Computed properties of Co7Ir3 (P3m1)

This crystal was built from Co7Pd3 (P3m1; itself made from Co by substitution) by replacing Pd by Ir.

We optimised the atoms and lattice with plane-wave PBE in VASP, keeping the symmetry. We then ran r2SCAN (VASP) on the result. For comparison we relaxed it with the machine-learned potential PET-OMat-S.

Computing times, on virtual CPUs of a shared server
Method | k-points | One run
PBE (VASP) | 14×14×2 | 2.5 min on 12 CPUs
r2SCAN (VASP) | 14×14×2 | 15 min on 12 CPUs
PET-OMat-S | n/a | under 1 s on 1 CPU
One run is the wall time to compute the 10-atom cell from scratch, at fixed geometry with those k-points, plus any analysis of its bands, orbitals and charges, which differs between methods.

The density of states is a broadened average over interpolated bands, and can be 20% or more from the value at the Fermi level itself. The spins were started parallel, and another order may lie lower.

The crystal is trigonal (P3m1). Its primitive cell in POSCAR format:
Co7Ir3
1.0
2.2777 0 -1.3151
-2.2777 0 -1.3151
0 20.5623 0
Co Ir
7 3
Direct
0.6667 0.3333 0.159
0.3333 0.6667 0.2529
0.6667 0.3333 0.3487
0.3333 0.6667 0.4426
0.3333 0.6667 0.6506
0.6667 0.3333 0.7443
0.6667 0.3333 0.9518
0.3333 0.6667 0.0549
0.6667 0.3333 0.5465
0.3333 0.6667 0.8487

Property | PBE | PET-OMat-S | r2SCAN
Formation energy (eV/atom) | 0.054 | 0.043 | n/a
Spin moment per atom (μB) | 1.27 | n/a | 1.46
Volume per atom (Å³) | 12.32 | 12.25 | n/a
Bulk modulus (GPa) | n/a | 196 | n/a
Density of states at E_F (states/eV per atom) | 1.18 | n/a | 0.81

It has no band gap in PBE, and the states at the Fermi level are mainly Co d and Ir d.

At 0 K, PET-OMat-S finds no imaginary vibration at the zone centre. In PBE it is unstable against its elements.